Relaxed structures: K2Hg2SO3Cl4

One point defect at a time was put into K2Hg2SO3Cl4: O vacancy (2-fold site); S-on-Hg antisite (next to 2 Cl). The perfect cell has 24 atoms. Its lattice was held, and the atoms relaxed.

K2Hg2SO3Cl4 (P21/m), relaxed in HSE06 (our DFT code):
{"group": "P2_1/m", "cell": {"a": 9.762, "b": 6.088, "c": 10.36, "beta": 110.71}, "sites": [["Cl", "2e", 0.0685, 0.75, 0.6022], ["Cl", "2e", 0.2222, 0.75, 0.2939], ["Cl", "2e", 0.3422, 0.25, 0.5354], ["Cl", "2e", 0.4829, 0.25, 0.2385], ["Hg", "2e", 0.0969, 0.25, 0.6353], ["Hg", "2e", 0.3856, 0.75, 0.5247], ["K", "2e", 0.0951, 0.25, 0.1727], ["K", "2e", 0.3742, 0.75, 0.0615], ["O", "2e", 0.3547, 0.25, 0.922], ["O", "4f", 0.1432, 0.0511, 0.9311], ["S", "2e", 0.1956, 0.25, 0.8821]]}

K2Hg2SO3Cl4 (P21/m), relaxed in LDA (CP2K):
{"group": "P2_1/m", "cell": {"a": 9.309, "b": 5.771, "c": 10.02, "beta": 109.9}, "sites": [["Cl", "2e", 0.0884, 0.75, 0.6119], ["Cl", "2e", 0.217, 0.75, 0.2888], ["Cl", "2e", 0.335, 0.25, 0.5306], ["Cl", "2e", 0.476, 0.25, 0.2271], ["Hg", "2e", 0.0922, 0.25, 0.6324], ["Hg", "2e", 0.3828, 0.75, 0.5289], ["K", "2e", 0.1023, 0.25, 0.1796], ["K", "2e", 0.3699, 0.75, 0.0577], ["O", "2e", 0.3572, 0.25, 0.9251], ["O", "4f", 0.1341, 0.0384, 0.9363], ["S", "2e", 0.1894, 0.25, 0.8846]]}

A neutral O vacancy (2-fold site) in K2Hg2SO3Cl4 (P21/m), 24-atom cell, relaxed in HSE06 (our DFT code):
23
Lattice="0 -6.0884 0 -9.7615 0 0.0153 3.6479 0 -9.6965" pbc="T T T"
O 1.959 -5.776 -9.099
O 1.959 -3.356 -9.099
O -0.139 -4.566 -8.978
K -2.707 -4.566 -8.659
S 1.273 -4.566 -8.61
K -5.875 -1.522 -8.004
Cl -2.008 -1.522 -7.606
Cl -5.223 -4.566 -6.823
Hg 1.395 -4.566 -6.224
Cl 1.504 -1.522 -5.878
Cl -1.66 -4.566 -5.372
Hg -1.813 -1.522 -5.211
Cl -4.468 -1.522 -4.681
Hg -4.333 -4.566 -4.606
Cl -7.821 -4.566 -3.885
Hg -7.59 -1.522 -3.425
Cl -1.049 -1.522 -2.926
Cl -4.092 -4.566 -2.274
K -0.128 -4.566 -1.514
S -7.214 -1.522 -0.953
K -3.451 -1.522 -0.646
O -7.942 -2.747 -0.493
O -7.942 -0.297 -0.493

A neutral O vacancy (2-fold site) in K2Hg2SO3Cl4 (P21/m), 24-atom cell, relaxed in PBEsol (our DFT code):
23
Lattice="0 -5.9358 0 -9.5637 0 0.0411 3.6 0 -9.6062" pbc="T T T"
O 1.971 -5.674 -9.021
O 1.971 -3.23 -9.021
O -0.149 -4.452 -8.931
K -2.661 -4.452 -8.525
S 1.273 -4.452 -8.534
K -5.735 -1.484 -7.865
Cl -2.069 -1.484 -7.542
Cl -5.126 -4.452 -6.731
Hg 1.347 -4.452 -6.14
Cl 1.359 -1.484 -5.871
Cl -1.513 -4.452 -5.318
Hg -1.723 -1.484 -5.157
Cl -4.4 -1.484 -4.564
Hg -4.248 -4.452 -4.523
Cl -7.531 -4.452 -3.788
Hg -7.393 -1.484 -3.398
Cl -0.976 -1.484 -2.865
Cl -3.847 -4.452 -2.219
K -0.172 -4.452 -1.584
S -7.06 -1.484 -0.906
K -3.402 -1.484 -0.658
O -7.802 -2.722 -0.464
O -7.802 -0.246 -0.464

A neutral O vacancy (2-fold site) in K2Hg2SO3Cl4 (P21/m), 24-atom cell, relaxed in r2SCAN (our DFT code):
23
Lattice="0 -5.9975 0 -9.613 0 0.014 3.5913 0 -9.6034" pbc="T T T"
O 1.959 -5.714 -9.027
O 1.959 -3.282 -9.027
O -0.147 -4.498 -8.889
K -2.685 -4.498 -8.623
S 1.275 -4.498 -8.532
K -5.771 -1.499 -7.914
Cl -2.092 -1.499 -7.55
Cl -5.127 -4.498 -6.778
Hg 1.386 -4.498 -6.141
Cl 1.35 -1.499 -5.895
Cl -1.536 -4.498 -5.285
Hg -1.731 -1.499 -5.156
Cl -4.458 -1.499 -4.592
Hg -4.302 -4.498 -4.532
Cl -7.566 -4.498 -3.797
Hg -7.437 -1.499 -3.43
Cl -1.03 -1.499 -2.835
Cl -3.938 -4.498 -2.207
K -0.201 -4.498 -1.6
S -7.112 -1.499 -0.941
K -3.443 -1.499 -0.604
O -7.852 -2.731 -0.503
O -7.852 -0.268 -0.503

A neutral O vacancy (2-fold site) in K2Hg2SO3Cl4 (P21/m), 24-atom cell, relaxed in LDA (CP2K):
23
Lattice="0 -5.7712 0 -9.3086 0 -0.0263 3.4378 0 -9.4115" pbc="T T T"
O 1.897 -5.55 -8.878
O 1.897 -3.107 -8.878
O -0.218 -4.328 -8.788
K -2.666 -4.328 -8.428
S 1.202 -4.328 -8.387
K -5.606 -1.443 -7.802
Cl -2.077 -1.443 -7.471
Cl -5.066 -4.328 -6.689
Hg 1.238 -4.328 -6.003
Cl 1.227 -1.443 -5.807
Cl -1.489 -4.328 -5.208
Hg -1.673 -1.443 -5.068
Cl -4.345 -1.443 -4.522
Hg -4.242 -4.328 -4.449
Cl -7.286 -4.328 -3.726
Hg -7.182 -1.443 -3.409
Cl -0.952 -1.443 -2.745
Cl -3.799 -4.328 -2.144
K -0.18 -4.328 -1.563
S -6.853 -1.443 -0.941
K -3.348 -1.443 -0.615
O -7.602 -2.681 -0.506
O -7.602 -0.205 -0.506

A neutral S-on-Hg antisite (next to 2 Cl) in K2Hg2SO3Cl4 (P21/m), 24-atom cell, spin-polarized, relaxed in HSE06 (our DFT code):
24
Lattice="0 -6.0884 0 -9.7615 0 0.0153 3.6479 0 -9.6965" pbc="T T T"
K -2.714 -4.566 -9.225
O 1.894 -5.777 -9.042
O 1.894 -3.356 -9.042
O -0.195 -4.566 -8.818
S 1.232 -4.566 -8.53
K -5.994 -1.522 -8.128
Cl -2.21 -1.522 -7.255
Cl -4.969 -4.566 -6.845
Hg 1.448 -4.566 -6.146
Cl 1.669 -1.522 -5.776
Cl -1.403 -4.566 -5.251
S -1.799 -1.522 -5.278
Hg -4.098 -4.566 -4.63
Cl -4.389 -1.522 -4.491
Cl -7.641 -4.566 -3.816
Hg -7.745 -1.522 -3.399
Cl -0.908 -1.522 -2.784
Cl -3.871 -4.566 -2.282
K -0.409 -4.566 -1.718
S -7.461 -1.522 -1.031
K -3.396 -1.522 -0.945
O -6.039 -1.522 -0.684
O -8.13 -2.734 -0.529
O -8.13 -0.31 -0.529

A neutral S-on-Hg antisite (next to 2 Cl) in K2Hg2SO3Cl4 (P21/m), 24-atom cell, spin-polarized, relaxed in PBEsol (our DFT code):
24
Lattice="0 -5.9358 0 -9.5637 0 0.0411 3.6 0 -9.6062" pbc="T T T"
O 1.958 -5.674 -8.996
K -2.665 -4.452 -8.989
O 1.958 -3.23 -8.996
O -0.154 -4.452 -8.788
S 1.284 -4.452 -8.487
K -5.747 -1.484 -7.958
Cl -2.249 -1.484 -7.175
Cl -4.947 -4.452 -6.738
Hg 1.486 -4.452 -6.108
Cl 1.57 -1.484 -5.81
Cl -1.443 -4.452 -5.146
S -1.719 -1.484 -5.118
Hg -4.125 -4.452 -4.506
Cl -4.577 -1.484 -4.299
Cl -7.432 -4.452 -3.742
Hg -7.279 -1.484 -3.446
Cl -0.898 -1.484 -2.865
Cl -3.77 -4.452 -2.182
K -0.353 -4.452 -1.747
S -7.282 -1.484 -1.045
K -3.309 -1.484 -0.878
O -7.997 -2.707 -0.593
O -5.88 -1.484 -0.579
O -7.997 -0.26 -0.593

A neutral S-on-Hg antisite (next to 2 Cl) in K2Hg2SO3Cl4 (P21/m), 24-atom cell, spin-polarized, relaxed in r2SCAN (our DFT code):
24
Lattice="0 -5.9975 0 -9.613 0 0.014 3.5913 0 -9.6034" pbc="T T T"
K -2.65 -4.498 -9.189
O 1.96 -5.715 -8.98
O 1.96 -3.281 -8.98
O -0.14 -4.498 -8.764
S 1.294 -4.498 -8.47
K -5.797 -1.499 -7.942
Cl -2.276 -1.499 -7.189
Cl -4.852 -4.498 -6.813
Hg 1.481 -4.498 -6.081
Cl 1.486 -1.499 -5.816
Cl -1.295 -4.498 -5.139
S -1.881 -1.499 -5.135
Hg -4.098 -4.498 -4.551
Cl -4.683 -1.499 -4.383
Cl -7.384 -4.498 -3.74
Hg -7.477 -1.499 -3.458
Cl -1.004 -1.499 -2.817
Cl -3.759 -4.498 -2.214
K -0.367 -4.498 -1.75
S -7.367 -1.499 -1.063
K -3.338 -1.499 -0.768
O -5.954 -1.499 -0.65
O -8.059 -2.717 -0.59
O -8.059 -0.282 -0.59

A neutral S-on-Hg antisite (next to 2 Cl) in K2Hg2SO3Cl4 (P21/m), 24-atom cell, spin-polarized, relaxed in LDA (CP2K):
24
Lattice="0 -5.7712 0 -9.3086 0 -0.0263 3.4378 0 -9.4115" pbc="T T T"
K -2.662 -4.328 -8.895
O 1.892 -5.549 -8.836
O 1.892 -3.107 -8.836
O -0.218 -4.328 -8.652
S 1.215 -4.328 -8.33
K -5.613 -1.443 -7.807
Cl -2.169 -1.443 -7.141
Cl -4.867 -4.328 -6.71
Hg 1.36 -4.328 -5.957
Cl 1.4 -1.443 -5.745
Cl -1.4 -4.328 -5.074
S -1.656 -1.443 -5.086
Hg -4.08 -4.328 -4.452
Cl -4.51 -1.443 -4.326
Cl -7.197 -4.328 -3.665
Hg -7.114 -1.443 -3.448
Cl -0.886 -1.443 -2.809
Cl -3.703 -4.328 -2.12
K -0.369 -4.328 -1.705
S -7.133 -1.443 -1.06
K -3.21 -1.443 -0.801
O -7.846 -2.665 -0.605
O -5.732 -1.443 -0.587
O -7.846 -0.221 -0.605
